Crystal record: KBaAgHfS4 (P-42c)

This crystal was built from NaBaAgSnS4 (I-4) by replacing Sn by Hf, then rearranging the Na and Ag atoms into a pattern of space group P-42c, then replacing Na by K.

How was it computed?
HSE06: hybrid DFT (VASP), gave the structure
r2SCAN: meta-GGA DFT (VASP), relaxed for itself
MACE-MPA-0: machine-learned potential, relaxed for itself

Computing times, on virtual CPUs of a shared Intel Xeon server
Method | k-points | One run
HSE06 (VASP) | 2×2×2 | 9.4 min on 16 CPUs
r2SCAN (VASP) | 4×4×3 | 4.3 min on 4 CPUs
MS1 (VASP) | 4×4×3 | 4 min on 4 CPUs
LAK (VASP) | 4×4×3 | 18 min on 1 CPU
PBEsol0 (VASP) | 2×2×2 | 4.4 min on 12 CPUs
MACE-MPA-0 | n/a | under 1 s on 1 CPU
One run is the wall time to compute the 16-atom cell from scratch, at fixed geometry with those k-points, plus any analysis of its bands, orbitals and charges, which differs between methods. Semilocal runs correct the energies, forces and stresses of HSE06 (VASP) for a coarse k-mesh, and a single run's time leaves them out.

A machine-learned potential finds that this structure, once disturbed, distorts and gains at least 26 meV per atom. The formation energy's elemental references include the S8 molecule. Optical values are for the mean permittivity over polarisations, from direct transitions, broadened by 0.1 eV or more, and lack excitons, local fields and phonons. They have a k-mesh of their own (6×6×4), which can leave them a few per cent off. For HSE06 they come from its own bands, often on a coarser mesh. The onset of absorption is not the band gap. In tests on known crystals, it was typically 23% too low in PBEsol and 8% too low in r2SCAN, but 9% too high with the hybrid HSE06. In tests on transparent crystals, the index at 589 nm was typically 11% too high in PBEsol and 6% too high in r2SCAN, and 3 or 4% off with the hybrid HSE06. The HSE06 k-mesh is coarse, which can put its gap about 0.1 eV off.

What does the calculation predict?
Property | HSE06 | r2SCAN | MACE-MPA-0
Band gap (eV) | 2.65 | 1.98 | n/a
Formation energy (eV/atom) | −1.427 | −1.518 | −1.289
Volume per atom (Å³) | 28.02 | 27.72 | 28.79
Onset of strong absorption (10 per μm), in eV | 3.96 | 3.17 | n/a
Reflectance at 589 nm (%) | 14.8 | 18.9 | n/a

In HSE06 the gap is direct; the valence edge is mainly S p and Ag d; the conduction edge is mainly Hf d and Ag s.

What is known of its stability?
At 0 K, MACE-MPA-0 finds it unstable, with imaginary vibration at the zone centre (down to 66i cm⁻¹).

Where are the atoms?
{"space_group": "P-42c (No. 112)", "abc_angstrom": [7.418, 7.418, 8.147], "angles": [90, 90, 90], "sites": [["K", "2e", 0, 0, 0], ["Ag", "2f", 0.5, 0.5, 0], ["S", "8n", 0.1993, 0.3282, 0.0813], ["Hf", "2d", 0, 0.5, 0.25], ["Ba", "2b", 0.5, 0, 0.25]]}